Relaxed structures from a DFT study of P on Sr's site in SrTiO3 (Pm-3m)

They can include metastable forms and reference structures, such as a clean host or a free molecule. Learned potentials proposed many of the starting structures, and made any amorphous part.

A periodic cell (O36PSr11Ti12, charge +3), relaxed in r2SCAN:
60
Lattice="3.9067 7.8133 3.9067 3.9067 3.9067 -7.8133 -3.9067 7.8133 -3.9067" pbc="T T T"
O 0.015 9.678 -9.615
O 2.001 11.713 -9.643
O 1.708 13.762 -7.864
P 2.961 4.873 -7.826
O 1.825 6.023 -7.829
O 2.067 9.658 -7.801
Sr 0.031 11.639 -7.837
O 3.861 5.593 -6.605
O 3.93 13.61 -6.061
O 0.019 9.733 -6.011
O 1.928 11.716 -5.977
Ti 1.979 9.801 -5.919
Ti 1.866 13.644 -5.91
Ti 5.866 9.681 -5.754
Ti -1.874 9.752 -5.795
O 3.953 9.917 -5.772
O 0.069 5.792 -5.741
Ti 1.874 5.953 -5.711
O 2.091 7.783 -5.713
O 0 13.653 -5.737
O 1.948 15.619 -5.72
O 6.133 11.794 -5.136
O 2.168 5.623 -3.959
O 1.797 2.122 -3.902
Sr -0.023 3.952 -3.911
O -1.981 5.901 -3.909
Sr -0.004 7.803 -3.89
O 5.911 9.419 -3.899
O -1.564 9.713 -3.897
O 1.852 9.858 -3.901
Sr 0.033 11.739 -3.915
Sr 3.79 11.726 -3.899
O 2.067 13.574 -3.91
Sr 3.867 15.633 -3.918
Sr 3.902 7.845 -3.844
O 6.149 11.796 -2.674
Ti -2.017 5.938 -2.051
O 1.985 7.797 -2.112
O 3.962 9.866 -2.072
O -0.002 13.584 -2.071
O 2.031 15.608 -2.103
O 0.031 5.875 -2.048
Ti -1.878 9.723 -2.04
Ti 5.89 9.683 -1.994
Ti 1.992 9.79 -2.019
Ti 1.923 5.882 -1.861
Ti 1.863 13.725 -1.949
O 1.879 3.866 -1.801
O 0.005 9.772 -1.757
O 1.96 11.683 -1.822
O -0.033 1.662 -1.242
Sr -0.044 7.791 -0.067
Sr 0 11.74 -0.051
Sr 0.007 4.018 -0.028
O 1.882 6.07 0.043
Sr 3.98 7.749 0.024
O 2.21 9.527 0.049
O 1.836 3.889 1.805
Ti 1.837 9.856 1.792
O 2.044 11.663 1.803

A periodic cell (O36PSr11Ti12, charge +1), relaxed in r2SCAN:
60
Lattice="3.9067 7.8133 3.9067 3.9067 3.9067 -7.8133 -3.9067 7.8133 -3.9067" pbc="T T T"
O 2.001 11.722 -9.609
Sr 3.85 11.711 -7.86
O 2.365 5.857 -7.807
Sr -0.007 7.848 -7.824
O 1.973 9.643 -7.809
Sr 0.01 11.725 -7.818
O 2.067 13.831 -7.773
O 1.964 11.725 -5.99
Ti -2.008 9.762 -5.872
O 0.035 9.778 -5.867
Ti 1.923 9.805 -5.922
O 3.953 9.831 -5.863
Ti 1.932 13.667 -5.891
Ti 1.924 5.95 -5.751
O 1.971 7.793 -5.768
Ti 5.855 9.667 -5.801
O 3.939 17.493 -5.848
O 3.943 5.901 -5.671
O 3.979 13.629 -5.719
O 1.969 15.616 -5.637
O 6.012 11.724 -5.236
O 2.027 2.215 -3.964
O 1.9 5.618 -3.941
O -1.801 5.903 -3.913
Sr 3.894 7.798 -3.883
Sr -0.084 7.862 -3.924
O 5.838 9.409 -3.894
O -1.925 9.709 -3.915
O 1.97 9.868 -3.913
Sr -0.018 11.704 -3.924
Sr 3.739 11.704 -3.897
P 6.917 12.124 -3.902
O 1.908 13.516 -3.891
O 6.019 11.72 -2.554
O 1.974 7.797 -2.144
O 3.989 13.623 -2.082
O 2.05 15.637 -2.149
Ti -2.022 5.943 -2.043
O 3.924 5.872 -2.003
Ti -2.025 9.727 -2.029
Ti 5.863 9.671 -1.976
O 0.013 9.765 -1.972
Ti 1.911 9.757 -2.017
O 0.019 13.616 -1.962
Ti 1.882 13.715 -1.967
O 0.022 5.864 -1.904
Ti 1.914 5.865 -1.889
O 3.949 9.806 -1.92
O 1.98 3.934 -1.778
O 1.975 11.685 -1.812
Sr 0.008 11.734 -0.061
Sr 0.028 3.961 -0.032
O 1.989 6.109 0.046
Sr 3.932 7.8 0.005
O 1.903 9.505 0.037
Sr 3.871 11.73 -0.008
O 1.955 3.913 1.776
O 3.946 9.795 1.775
Ti 1.937 9.857 1.842
O 1.976 11.683 1.863

A periodic cell (O36PSr11Ti12, charge +2, atomic moments summing to 0.7 μB), relaxed in r2SCAN:
60
Lattice="3.9067 7.8133 3.9067 3.9067 3.9067 -7.8133 -3.9067 7.8133 -3.9067" pbc="T T T"
Ti 1.873 13.617 -9.833
O 1.987 11.717 -9.607
Sr 3.848 11.712 -7.86
O 2.382 5.911 -7.807
Sr -0.01 7.834 -7.812
O 1.961 9.633 -7.812
Sr 0.009 11.712 -7.798
O 2.076 13.82 -7.776
O 1.963 11.719 -5.984
Ti -2.014 9.762 -5.87
Ti 1.911 9.807 -5.931
O 3.958 9.855 -5.864
Ti 1.923 13.644 -5.888
O 0.026 13.676 -5.906
O 3.943 17.481 -5.862
Ti 5.85 9.625 -5.797
O 0.021 9.784 -5.846
O 3.929 5.894 -5.668
Ti 1.933 6.002 -5.684
O 1.966 7.812 -5.736
O 4.008 13.592 -5.709
O 1.977 15.604 -5.641
O 6.096 11.723 -5.205
O 2.028 2.203 -3.967
O 1.903 5.629 -3.908
O -1.796 5.914 -3.923
Sr 3.905 7.799 -3.861
Sr -0.093 7.872 -3.911
O 5.843 9.409 -3.897
O -1.985 9.678 -3.914
O 1.974 9.866 -3.925
Sr -0.018 11.705 -3.928
Sr 3.695 11.69 -3.892
P 6.787 12.23 -3.899
O 1.913 13.521 -3.899
O 6.113 11.722 -2.584
Ti -2.022 5.943 -2.05
O 1.995 7.802 -2.128
O 4.025 13.582 -2.094
O 2.057 15.628 -2.141
Ti 5.869 9.626 -1.966
O 0.002 9.755 -2.005
Ti 1.902 9.755 -2.035
O 0.019 13.613 -1.961
Ti 1.877 13.707 -1.969
O 0.024 5.878 -1.893
Ti 1.912 5.876 -1.869
O 3.966 9.829 -1.935
O 1.97 3.929 -1.771
O 1.97 11.683 -1.828
Sr 0.007 11.727 -0.08
Sr 0.039 3.995 -0.035
Sr 3.936 7.786 0.002
O 1.898 9.52 0.002
Sr 3.882 11.739 -0.024
O 1.993 6.099 0.056
O 1.948 3.9 1.769
O 3.929 9.777 1.771
Ti 1.938 9.895 1.78
O 1.978 11.696 1.828

A periodic cell (O36PSr11Ti12, charge +3), relaxed in r2SCAN:
60
Lattice="3.9067 7.8133 3.9067 3.9067 3.9067 -7.8133 -3.9067 7.8133 -3.9067" pbc="T T T"
O 1.634 9.793 -7.889
O 1.943 5.949 -7.794
Sr 3.853 7.728 -7.784
O -1.85 9.695 -7.771
Sr -0.027 11.751 -7.839
O 1.991 13.666 -7.781
Sr 3.858 15.471 -7.81
O 3.869 18.544 -7.142
O 3.847 9.981 -6.061
Ti 1.995 5.755 -5.95
O -0.015 6.084 -5.939
O 5.693 7.806 -5.886
O 2.09 7.851 -5.863
Ti 5.647 9.612 -5.894
Ti 1.816 9.699 -5.941
Ti -2.01 9.886 -5.854
Ti 1.964 13.617 -5.897
O 2.251 15.702 -5.862
O 5.557 15.656 -5.876
O -0.085 9.511 -5.763
O 1.736 11.733 -5.805
O 3.922 13.41 -5.778
Ti 5.87 13.808 -5.847
O 3.887 5.773 -5.741
Sr 3.866 11.655 -3.956
O -1.621 5.709 -3.882
O 1.846 5.851 -3.861
Sr 3.819 7.721 -3.943
Sr 0.01 7.797 -3.943
O 5.454 9.64 -3.93
O 1.997 9.751 -3.895
O -1.964 9.862 -3.88
Sr -0.011 11.706 -3.905
Sr 3.895 15.585 -3.917
O 1.825 13.779 -3.808
Ti 5.656 9.731 -2.087
O -0.022 2.253 -2.013
Ti -1.772 5.888 -2.037
Ti 2.019 5.889 -1.978
O 3.904 6.06 -1.989
O 1.762 7.792 -1.965
Ti -2.031 9.658 -2.048
Ti 1.862 9.697 -2.012
O -0.004 9.911 -1.97
O 2.105 11.689 -1.963
Ti 2.113 13.515 -1.954
O 2.137 3.91 -1.931
O -1.735 7.796 -1.93
O 5.638 11.705 -1.89
O 3.872 9.581 -1.821
O 0.001 5.667 -1.733
O -0.017 13.498 -1.577
O 1.249 15.515 -1.459
P -0.031 14.888 -0.809
Sr -0.044 7.843 -0.049
Sr 3.907 7.834 -0.038
Sr 3.96 11.667 -0.02
O 2.106 5.957 0.088
O 1.888 9.629 0.079
O 2.607 7.704 2.434

A periodic cell (O36PSr11Ti12, charge +1), relaxed in r2SCAN:
60
Lattice="3.9067 7.8133 3.9067 3.9067 3.9067 -7.8133 -3.9067 7.8133 -3.9067" pbc="T T T"
O 1.634 11.743 -9.949
O 1.95 9.784 -7.877
O 1.829 13.709 -7.87
Sr 0.006 11.706 -7.777
O 3.921 5.691 -6.199
Ti -1.964 9.756 -5.986
O 1.981 11.702 -5.951
O 3.877 13.746 -5.989
Ti 1.848 5.841 -5.878
O 1.967 7.771 -5.873
O 3.895 9.705 -5.882
O 5.722 11.706 -5.885
O -0.043 9.786 -5.831
Ti 1.992 9.789 -5.845
O -0.023 13.582 -5.826
Ti 2.002 13.712 -5.802
O 1.841 15.601 -5.814
O 3.88 17.417 -5.837
O 2.053 5.782 -3.968
O 5.827 9.599 -3.955
O 5.706 13.739 -3.965
O 1.946 2.024 -3.932
Sr 0.063 7.803 -3.942
Sr 3.879 7.857 -3.859
O -2.137 9.445 -3.91
O 1.936 9.785 -3.946
Sr 3.918 11.724 -3.9
Sr 0.082 11.761 -3.943
O 2.022 13.567 -3.941
Sr 3.906 15.624 -3.924
P -3.301 8.417 -3.312
O 1.998 7.792 -2.051
O -0.029 13.641 -2.094
O 2.008 15.593 -2.137
Ti -1.939 5.766 -1.971
O -0.045 5.973 -2.026
O -0.04 9.651 -1.995
O 3.893 9.786 -1.995
Ti 5.939 9.814 -2.047
O 1.879 11.688 -1.954
O 5.823 11.691 -2.01
O 1.871 3.866 -1.867
Ti 1.993 5.881 -1.932
Ti 2.027 9.798 -1.925
O 3.898 13.626 -1.923
Ti 1.882 13.733 -1.909
Ti -1.814 9.918 -1.834
Sr -0.011 3.954 -0.02
O 1.879 5.918 -0.034
Sr 0.048 7.807 0.032
Sr 3.92 7.83 -0.006
O 1.938 9.709 -0.045
Sr 3.918 11.714 -0.023
Sr 0.082 11.778 0.035
O 1.949 13.642 -0.047
O 1.949 3.878 1.776
O 3.874 9.746 1.864
O 2.018 11.718 1.881
Ti 1.992 5.936 1.973
Ti 2.01 9.707 1.998

A periodic cell (O78PSr25Ti26, charge +3), relaxed in r2SCAN:
130
Lattice="11.72 3.9067 0 0 11.72 -3.9067 3.9067 0 11.72" pbc="T T T"
O 5.937 13.64 -3.871
O 11.708 14.661 -3.212
Ti 2.146 9.775 -2.014
O 7.819 9.965 -1.984
Ti 9.567 13.691 -2.028
O 1.631 7.87 -1.903
O 11.707 9.559 -1.886
Ti 5.942 9.736 -1.93
Ti 9.811 9.839 -1.932
O 2.168 11.704 -1.878
O 5.697 11.697 -1.889
O 10.056 11.771 -1.905
O 3.909 9.556 -1.733
O 7.802 13.489 -1.74
O 1.975 2.087 0.04
Sr 3.887 3.935 0.049
Sr 7.749 3.906 0.013
O 1.981 5.861 0.022
O 5.829 5.898 0.039
O 9.719 5.987 0.038
O 5.958 9.71 0.05
O 9.687 9.746 0.013
O 1.686 9.772 -0.024
Sr 3.918 11.734 0.029
O 10.027 13.701 -0.04
Sr 3.94 7.757 0.097
Sr 7.806 7.802 0.055
Sr 11.707 7.822 0.08
Sr 7.786 11.673 0.062
Sr 11.713 11.672 0.09
O 3.873 9.845 1.845
Ti 1.884 1.892 1.901
O 3.904 2.075 1.938
Ti 9.78 5.785 1.893
Ti 1.918 9.751 1.892
O 11.709 9.843 1.931
O 5.919 11.718 1.931
O 9.691 11.733 1.939
Ti 9.79 13.665 1.885
Ti 5.759 1.932 1.953
O 1.862 3.911 2.006
O 5.978 3.891 1.951
O 9.53 3.897 2.01
Ti 1.946 5.806 1.982
O 3.899 5.783 2.027
Ti 5.882 5.825 1.982
O 7.796 5.974 1.972
O 2.018 7.832 2.025
O 9.831 7.824 2.008
Ti 5.836 9.744 1.971
Ti 9.756 9.716 1.974
O 11.71 5.807 2.062
O 5.758 7.826 2.095
O 7.791 9.702 2.096
O 11.718 13.6 2.143
Sr 7.849 11.746 3.82
Sr 3.886 11.757 3.824
O 1.993 1.978 3.947
Sr 3.877 3.874 3.91
Sr 7.787 3.904 3.922
Sr 11.709 3.952 3.884
O 9.73 5.867 3.933
Sr 7.873 7.738 3.86
Sr 3.877 7.78 3.897
Sr 11.71 7.779 3.897
O 9.848 9.784 3.934
Sr 11.671 11.672 3.852
O 9.642 13.689 3.926
O 5.764 2.001 3.954
O 5.876 5.767 3.954
O 13.611 9.73 3.956
O 5.675 9.916 4.008
O 13.821 13.812 4.007
O 7.804 10.04 5.731
O 11.693 13.953 5.738
O 7.82 2.032 5.768
O 13.577 3.91 5.831
Ti 9.76 5.843 5.822
Ti 13.672 5.818 5.838
O 6.006 7.818 5.766
Ti 6.033 9.624 5.848
O 13.489 11.728 5.789
Ti 13.466 13.543 5.833
Ti 9.656 13.65 5.829
Ti 5.855 1.918 5.856
O 9.847 3.91 5.852
Ti 5.87 5.785 5.871
O 7.802 5.758 5.925
O 3.896 5.992 5.858
O 11.714 5.972 5.866
O 9.615 7.837 5.881
Ti 13.679 9.694 5.873
Ti 9.818 9.761 5.855
O 9.957 11.738 5.873
O 3.9 1.884 5.951
O 5.771 3.895 6.001
O 13.769 7.809 5.972
O 11.707 9.632 5.971
O 3.895 9.599 6.258
O 5.177 11.62 6.373
P 3.895 10.995 7.024
Sr 11.667 3.924 7.73
Sr 3.905 3.93 7.813
Sr 7.832 3.901 7.783
O 5.818 5.942 7.845
Sr 3.906 7.691 7.848
Sr 7.92 7.723 7.829
Sr 11.716 7.773 7.799
O 6.216 9.594 7.837
O 13.712 9.835 7.845
Sr 7.828 11.726 7.835
Sr 11.628 11.652 7.818
O 13.304 13.515 7.835
O 5.897 1.789 7.902
O 13.644 5.695 7.91
O 9.794 5.831 7.85
O 9.643 9.776 7.853
O 3.901 2.278 9.75
O 6.071 3.917 9.72
O 13.446 7.813 9.725
Ti 5.798 2.099 9.807
O 9.51 3.899 9.833
O 11.746 5.569 9.828
Ti 9.796 5.821 9.778
Ti 5.877 5.948 9.789
Ti 13.693 5.993 9.8
O 7.79 6.082 9.782
O 9.977 7.799 9.768
O 7.756 1.67 9.85
O 14.339 3.81 10.271

A periodic cell (O78PSr25Ti26, charge +1), relaxed in r2SCAN:
130
Lattice="11.72 3.9067 0 0 11.72 -3.9067 3.9067 0 11.72" pbc="T T T"
O 1.979 7.801 -2.018
O 7.827 9.748 -1.981
Ti 1.882 9.803 -1.979
O 5.901 11.713 -2.035
Ti 9.75 13.577 -1.993
O 5.893 7.799 -1.86
O 3.923 9.764 -1.912
Ti 5.812 9.762 -1.946
Ti 9.739 9.799 -1.938
O 11.716 9.766 -1.894
O 11.726 13.576 -1.899
O 7.842 13.751 -1.928
O 1.994 11.715 -1.78
O 9.732 11.707 -1.689
O 1.944 1.95 0.011
O 5.87 2.014 -0.002
Sr 3.862 3.882 0.002
Sr 7.627 3.861 0.005
P 10.82 4.315 0.007
O 5.767 5.771 -0.001
O 10.179 5.862 0.012
O 2.016 5.959 0.025
Sr 3.887 7.833 0.005
Sr 7.749 7.86 0.012
Sr 11.778 7.87 0.004
O 1.956 9.64 0.036
O 9.741 9.559 0.006
O 5.884 9.825 0.006
Sr 3.903 11.7 0.003
Sr 7.736 11.728 0.009
Sr 11.769 11.729 0.01
O 9.786 13.95 -0.047
O 9.915 3.901 1.336
O 9.784 11.724 1.746
O 7.86 5.777 1.801
O 1.969 11.719 1.809
Ti 1.879 1.916 1.908
O 3.906 1.921 1.918
O 1.984 3.912 1.873
O 5.918 7.798 1.88
O 11.719 9.738 1.922
Ti 9.752 9.838 1.935
O 7.816 13.648 1.883
Ti 9.744 13.715 1.912
Ti 5.795 1.94 1.959
O 5.826 3.905 2.026
Ti 1.948 5.842 1.981
O 3.917 5.897 2.034
Ti 5.833 5.861 1.962
O 3.906 9.727 1.972
Ti 1.945 9.764 1.961
Ti 5.848 9.772 1.988
O 7.822 9.79 1.975
O 5.84 11.712 2.031
O 11.712 13.679 1.972
Ti 9.726 5.958 2.08
O 1.926 7.818 2.146
O 9.719 7.778 2.077
O 11.734 5.909 2.173
O 5.801 1.873 3.91
O 2.06 2.095 3.946
Sr 3.912 3.899 3.897
Sr 7.717 3.871 3.946
Sr 11.744 3.888 3.895
O 9.659 5.587 3.879
O 5.962 5.925 3.898
Sr 3.919 7.811 3.917
Sr 11.734 7.843 3.929
O 13.642 9.594 3.936
O 5.856 9.685 3.912
O 9.804 9.884 3.88
Sr 3.925 11.702 3.912
Sr 7.785 11.735 3.917
Sr 11.687 11.723 3.907
O 9.738 13.539 3.89
Sr 7.753 7.877 3.958
O 13.679 13.925 3.974
O 9.761 7.788 5.694
O 5.908 11.718 5.742
O 13.633 11.705 5.661
O 5.851 3.903 5.79
Ti 13.669 5.834 5.801
O 3.912 5.872 5.817
O 11.714 5.852 5.764
O 3.909 9.672 5.833
O 7.829 9.769 5.825
Ti 9.71 13.66 5.85
Ti 5.834 1.96 5.896
O 7.828 5.848 5.941
Ti 5.865 5.892 5.868
Ti 9.759 5.858 5.913
O 5.894 7.804 5.925
O 11.73 9.736 5.908
Ti 13.663 9.72 5.874
Ti 5.781 9.826 5.917
Ti 9.722 9.77 5.85
O 9.803 11.713 5.948
Ti 13.656 13.554 5.891
O 11.746 13.747 5.861
O 3.896 1.952 5.986
O 9.754 3.903 6.023
O 13.674 7.796 6.085
O 5.967 2.034 7.81
Sr 11.647 3.849 7.791
Sr 3.952 3.946 7.797
Sr 7.779 3.897 7.84
O 5.812 5.788 7.818
O 9.877 5.978 7.816
Sr 3.957 7.817 7.813
Sr 7.781 7.832 7.826
Sr 11.67 7.855 7.795
O 9.736 9.65 7.803
O 5.955 9.773 7.828
O 13.724 9.944 7.841
Sr 7.749 11.722 7.812
Sr 11.649 11.681 7.807
O 13.644 13.284 7.835
O 13.546 5.572 7.865
O 3.912 1.991 9.563
Ti 13.638 5.946 9.648
O 13.65 7.782 9.634
O 9.754 3.907 9.658
O 7.828 5.864 9.699
Ti 5.781 1.928 9.793
O 7.821 1.94 9.806
O 5.869 3.912 9.846
Ti 5.853 5.879 9.774
Ti 9.735 5.859 9.794
O 11.767 5.801 9.938
O 13.815 3.901 10.405

A periodic cell (O78PSr25Ti26, charge +2, atomic moments summing to 0.7 μB), relaxed in r2SCAN:
130
Lattice="11.72 3.9067 0 0 11.72 -3.9067 3.9067 0 11.72" pbc="T T T"
O 1.998 7.806 -2.025
Ti 1.889 9.805 -1.978
Ti 5.82 9.764 -1.951
O 7.839 9.757 -1.986
O 5.918 11.719 -2.026
Ti 9.758 13.53 -1.991
O 5.922 7.798 -1.874
O 3.932 9.771 -1.924
Ti 9.744 9.798 -1.948
O 11.725 9.775 -1.9
O 11.734 13.566 -1.909
O 7.862 13.78 -1.946
O 1.982 11.719 -1.792
O 9.731 11.706 -1.665
O 9.797 13.972 -0.06
O 1.899 1.924 0.002
O 5.87 2.006 -0.009
Sr 7.584 3.839 -0.001
Sr 3.869 3.89 -0.003
P 10.681 4.435 -0.002
O 5.785 5.779 -0.006
O 10.196 5.93 0.001
O 2.03 5.96 0.019
Sr 3.899 7.838 0
Sr 7.749 7.861 0.01
Sr 11.823 7.918 0.004
O 9.755 9.524 -0.003
O 1.965 9.643 0.027
O 5.889 9.816 0
Sr 3.911 11.698 -0.008
Sr 7.728 11.727 0.012
Sr 11.792 11.732 0.012
O 10.023 3.91 1.307
O 9.802 11.729 1.72
O 7.908 5.731 1.771
O 1.986 11.723 1.791
Ti 1.887 1.924 1.902
O 3.905 1.916 1.898
O 1.998 3.911 1.855
O 5.958 7.795 1.884
O 11.731 9.739 1.919
Ti 9.756 9.857 1.926
O 7.823 13.645 1.877
Ti 9.75 13.727 1.9
Ti 5.797 1.939 1.952
O 5.825 3.906 2.008
Ti 1.962 5.85 1.985
O 3.939 5.911 2.03
Ti 5.846 5.863 1.961
O 3.918 9.718 1.965
Ti 1.954 9.766 1.96
Ti 5.859 9.773 1.982
O 7.831 9.815 1.962
O 5.836 11.716 2.013
O 11.722 13.685 1.968
Ti 9.736 6.007 2.139
O 1.934 7.82 2.143
O 9.705 7.8 2.128
O 11.726 5.913 2.155
O 5.808 1.885 3.899
O 2.062 2.108 3.926
Sr 3.922 3.903 3.89
Sr 7.721 3.87 3.941
Sr 11.759 3.888 3.905
O 9.656 5.593 3.899
O 1.94 5.683 3.926
O 5.992 5.92 3.891
Sr 3.939 7.807 3.907
Sr 11.749 7.865 3.934
O 5.862 9.697 3.905
O 9.805 9.907 3.875
Sr 3.939 11.702 3.887
Sr 7.783 11.74 3.91
Sr 11.684 11.724 3.891
O 9.742 13.538 3.884
Sr 7.748 7.902 3.976
O 13.693 13.939 3.968
O 13.631 11.704 5.627
O 11.723 5.861 5.747
O 9.767 7.799 5.7
O 5.886 11.722 5.745
O 5.864 3.907 5.788
Ti 13.674 5.833 5.777
O 3.924 5.881 5.808
O 3.916 9.663 5.833
O 7.835 9.791 5.823
Ti 9.726 9.782 5.84
Ti 9.71 13.658 5.838
Ti 5.839 1.964 5.883
Ti 5.881 5.896 5.864
Ti 9.767 5.865 5.926
O 5.91 7.809 5.915
O 11.739 9.741 5.895
Ti 13.675 9.708 5.873
Ti 5.785 9.83 5.913
O 9.823 11.723 5.94
Ti 13.666 13.512 5.875
O 11.765 13.775 5.863
O 3.904 1.964 5.969
O 9.76 3.906 6.023
O 7.839 5.853 5.958
O 13.685 7.804 6.084
O 5.96 2.031 7.805
Sr 11.643 3.845 7.787
Sr 7.785 3.897 7.832
Sr 3.983 3.959 7.776
O 13.548 5.566 7.828
O 5.822 5.794 7.816
O 9.909 5.977 7.819
Sr 3.981 7.812 7.805
Sr 7.792 7.844 7.82
Sr 11.655 7.881 7.768
O 9.746 9.669 7.799
O 5.949 9.787 7.822
O 13.736 9.981 7.831
Sr 7.76 11.723 7.804
Sr 11.644 11.678 7.797
O 13.653 13.279 7.829
O 3.903 1.993 9.565
Ti 13.644 5.996 9.573
O 13.649 7.805 9.553
O 9.756 3.907 9.662
O 7.846 5.868 9.689
Ti 5.786 1.937 9.781
O 7.817 1.935 9.809
O 5.877 3.915 9.845
Ti 5.861 5.891 9.768
Ti 9.737 5.861 9.793
O 11.815 5.765 9.955
O 13.916 3.909 10.417

A periodic cell (O78PSr25Ti26, charge +1), relaxed in r2SCAN:
130
Lattice="11.72 3.9067 0 0 11.72 -3.9067 3.9067 0 11.72" pbc="T T T"
O 1.656 11.746 -2.144
O 2.031 7.812 -1.975
Ti 1.958 9.665 -1.957
O 7.791 9.714 -1.95
Ti 9.766 9.781 -1.965
O 3.864 9.919 -1.951
O 5.899 11.728 -1.989
Ti 9.842 13.712 -1.998
O 5.753 7.828 -1.934
Ti 5.861 9.784 -1.944
O 9.693 11.704 -1.934
O 11.704 13.529 -1.918
O 7.808 13.697 -1.944
O 1.753 1.656 0.021
O 5.869 1.984 0
Sr 7.851 3.906 -0.022
Sr 3.987 3.956 -0.045
O 5.903 5.823 -0.003
O 1.924 5.907 -0.004
O 9.62 5.925 -0.017
Sr 3.92 7.827 0
Sr 7.79 7.834 -0.024
Sr 11.678 7.865 -0.025
O 9.784 9.732 -0.001
O 1.95 9.835 -0.04
O 5.844 9.805 -0.006
Sr 7.838 11.713 -0.019
Sr 11.691 11.716 -0.003
O 9.758 13.669 -0.005
Sr 3.967 11.686 0.066
P 0.605 0.608 0.613
O 11.743 5.669 1.66
O 3.883 1.877 1.915
Ti 5.959 1.955 1.928
O 1.933 3.89 1.853
Ti 1.929 5.949 1.945
O 3.896 5.856 1.908
O 1.948 7.829 1.937
O 5.848 7.801 1.896
O 7.824 9.727 1.934
O 3.901 9.76 1.944
O 9.769 11.704 1.937
O 7.804 13.66 1.934
Ti 9.759 13.665 1.924
O 11.711 13.681 1.944
O 5.82 3.903 1.98
O 9.708 3.891 1.99
Ti 9.664 5.847 1.956
Ti 5.811 5.868 1.952
O 7.811 5.864 2.025
O 9.862 7.776 1.974
Ti 1.951 9.818 1.982
Ti 5.86 9.762 1.989
Ti 9.764 9.755 1.957
O 11.728 9.769 1.964
O 5.856 11.718 2.004
Ti 2.106 2.11 2.097
O 1.884 1.948 3.876
O 5.835 1.919 3.898
Sr 7.815 3.9 3.913
O 1.98 5.821 3.878
O 5.807 5.885 3.896
O 9.902 5.851 3.868
Sr 3.904 7.844 3.925
Sr 7.783 7.835 3.93
O 5.871 9.69 3.889
O 9.759 9.774 3.897
Sr 3.9 11.714 3.947
Sr 7.831 11.7 3.884
Sr 11.714 11.755 3.922
O 9.714 13.656 3.905
O 13.657 13.694 3.886
Sr 11.701 3.885 3.96
Sr 3.965 3.991 3.986
Sr 11.685 7.884 3.974
O 5.92 11.705 5.708
O 1.962 0.012 5.836
O 3.902 1.958 5.838
Ti 5.863 1.966 5.811
O 5.87 3.902 5.813
O 7.823 5.865 5.776
O 9.779 7.811 5.832
O 13.664 7.815 5.846
O 3.896 9.718 5.783
O 7.808 9.739 5.84
O 11.714 9.779 5.834
O 13.673 11.721 5.802
O 11.701 13.64 5.837
Ti 9.789 13.681 5.844
O 9.754 3.905 5.856
O 3.906 5.847 5.88
O 11.722 5.846 5.892
Ti 5.864 5.895 5.861
Ti 9.778 5.867 5.854
O 5.856 7.796 5.886
Ti 5.82 9.817 5.915
Ti 9.737 9.77 5.862
Ti 13.663 9.815 5.857
O 9.724 11.722 5.874
Ti 13.715 13.735 5.903
Ti 13.673 5.892 5.955
O 5.872 2.03 7.812
Sr 3.893 3.939 7.81
Sr 7.84 3.916 7.785
Sr 11.713 3.914 7.828
O 5.902 5.793 7.82
O 9.71 5.88 7.793
O 13.681 5.859 7.804
Sr 3.9 7.832 7.799
Sr 7.825 7.804 7.794
Sr 11.723 7.831 7.831
O 5.911 9.719 7.793
O 9.749 9.748 7.808
O 13.651 9.79 7.797
Sr 7.867 11.701 7.782
Sr 11.733 11.716 7.801
O 13.6 13.587 7.798
Ti 5.86 1.927 9.663
O 3.891 1.987 9.697
O 9.786 3.909 9.734
O 13.568 3.91 9.709
O 3.912 5.9 9.734
O 11.695 5.924 9.694
O 13.696 7.817 9.729
Ti 5.881 5.804 9.777
O 7.806 5.805 9.799
Ti 13.725 5.848 9.836
Ti 9.799 5.873 9.753
O 7.769 1.991 9.861
O 5.826 3.877 9.905

A periodic cell (O36PSr11Ti12, charge +3), relaxed in HSE06:
60
Lattice="3.9067 7.8133 3.9067 3.9067 3.9067 -7.8133 -3.9067 7.8133 -3.9067" pbc="T T T"
O 1.641 9.79 -7.877
Sr -0.028 11.742 -7.853
O 1.941 5.95 -7.781
Sr 3.857 7.733 -7.779
O 1.987 13.664 -7.753
Sr 3.845 15.468 -7.802
O -1.878 9.707 -7.731
O 3.868 18.575 -7.161
O 3.859 9.963 -6.054
Ti 2.002 5.725 -5.982
Ti 1.806 9.679 -5.959
O -0.02 6.073 -5.928
O 5.692 7.806 -5.881
O 2.077 7.867 -5.867
Ti 5.642 9.59 -5.913
Ti -2.02 9.916 -5.876
Ti 1.973 13.597 -5.911
O 2.232 15.737 -5.858
O 5.573 15.655 -5.862
O -0.074 9.537 -5.75
O 1.74 11.749 -5.804
O 3.921 13.434 -5.773
O 3.887 5.782 -5.74
Sr 3.815 7.71 -3.969
Sr 0.022 7.793 -3.957
Sr 3.851 11.657 -3.993
O -1.611 5.713 -3.861
O 5.436 9.641 -3.92
O 1.989 9.752 -3.875
O -1.953 9.85 -3.864
Sr -0.011 11.7 -3.908
Sr 3.878 15.587 -3.931
O 1.862 5.86 -3.835
O 1.838 13.767 -3.785
Ti -2.036 9.641 -2.077
Ti 5.62 9.723 -2.108
O -0.024 2.275 -1.994
Ti -1.736 5.893 -2.045
Ti 2.031 5.902 -1.992
O 3.897 6.051 -1.985
O 1.774 7.799 -1.952
Ti 1.844 9.695 -2.027
O 2.109 11.694 -1.959
Ti 2.123 13.502 -1.965
O 2.135 3.911 -1.919
O -1.725 7.797 -1.909
O 0.007 9.901 -1.948
O 5.636 11.711 -1.881
O 3.871 9.588 -1.816
O -0.003 5.677 -1.726
O -0.014 13.471 -1.571
O 1.26 15.498 -1.494
P -0.029 14.883 -0.833
Sr -0.029 7.838 -0.033
Sr 3.901 7.814 -0.042
Sr 3.966 11.68 -0.029
O 2.1 5.936 0.099
O 1.893 9.647 0.106
Ti 1.964 9.926 1.948
O 2.601 7.68 2.396
